Sc2C3N6 (R32)

This crystal was modelled from Lu2C3N6 (R32) by replacing Lu by Sc.

VASP relaxed the cell in HSE06, with PBE PAW potentials (C, N, Sc_sv), a 520 eV cutoff, Gaussian smearing of 0.02 eV, 25% exact exchange screened at 0.2 1/Å, and energies, forces and stresses corrected to twice the k-points along each axis by r2SCAN's change. A copy was also relaxed with r2SCAN (VASP) and the machine-learned potential PET-OMAD-S.

Computing times, on virtual CPUs of a shared AMD EPYC server
Method | k-points | One run
HSE06 (VASP) | 2×2×2 | 8.1 min on 1 CPU
r2SCAN (VASP) | 6×6×6 | 3.7 min on 2 CPUs
r2SCAN+rVV10 (VASP) | 6×6×6 | 11 min on 1 CPU
TASK (VASP) | 6×6×6 | 7.4 min on 1 CPU
HSE06+BSE (VASP) | 6×6×6 | 23 min on 16 CPUs
PET-OMAD-S | n/a | under 1 s on 1 CPU
One run is the wall time to compute the 11-atom cell from scratch, at fixed geometry with those k-points, plus any analysis of its bands, orbitals and charges, which differs between methods. Semilocal runs correct the energies, forces and stresses of HSE06 (VASP) for a coarse k-mesh, and a single run's time leaves them out. The time of a method with +BSE in its name includes its semilocal bands and screening, but not the run whose gap it borrows.

The formation energy's elemental references include diamond-cubic C. The HSE06 k-mesh is coarse, which can put its gap about 0.1 eV off.

The crystal is trigonal (R32). Its primitive cell in POSCAR format:
Sc2C3N6
1.0
2.9831 1.7223 4.8783
-2.9831 1.7223 4.8783
0 -3.4446 4.8783
C N Sc
3 6 2
Direct
0.2895 0.7105 0
0 0.2895 0.7105
0.7105 0 0.2895
0.5932 0.0138 0.1625
0.1625 0.5932 0.0138
0.0138 0.1625 0.5932
0.8375 0.9862 0.4068
0.9862 0.4068 0.8375
0.4068 0.8375 0.9862
0.1719 0.1719 0.1719
0.8281 0.8281 0.8281

Sc has 6 N at 2.18 to 2.24 Å.

At 0 K, PBEsol in the program VASP finds no imaginary vibration at the zone centre.

Property | HSE06 | r2SCAN | PET-OMAD-S
Band gap (eV) | 4.20 | 3.21 | n/a
Formation energy (eV/atom) | −0.789 | −0.872 | −0.772
Volume per atom (Å³) | 13.67 | 13.65 | 13.47
Bulk modulus (GPa) | 98 | 96 | 92
Harmonic-mean hole mass (m_e) | n/a | 0.92 | n/a
Shear modulus (GPa) | 35 | 34 | 34

In HSE06 the gap is nearly direct. Excitons were added by the Bethe-Salpeter equation (HSE06+BSE, in VASP), on PBEsol bands moved rigidly to the gap of HSE06. In tests, such excitons' binding energies lay up to 35% above those of published calculations. The ions are held still. In a polar crystal their screening weakens the real binding, at times severalfold if it is well under 1 eV. The equation's k-mesh and limited bands can put its refractive index 5% off, or 10% near the absorption edge. HSE06's gap is often 1 to 3 eV too narrow in a wide-gap crystal, and about 1 eV in a thin film, which puts the excitons too low by as much, and an index up to 15% too high. In HSE06+BSE, the lowest direct exciton's binding energy is 0.56 eV, the lowest bright exciton's energy is 3.65 eV and the mean refractive index at 589 nm is 2.36. The binding energy counts from the smallest direct gap, and that exciton is bright.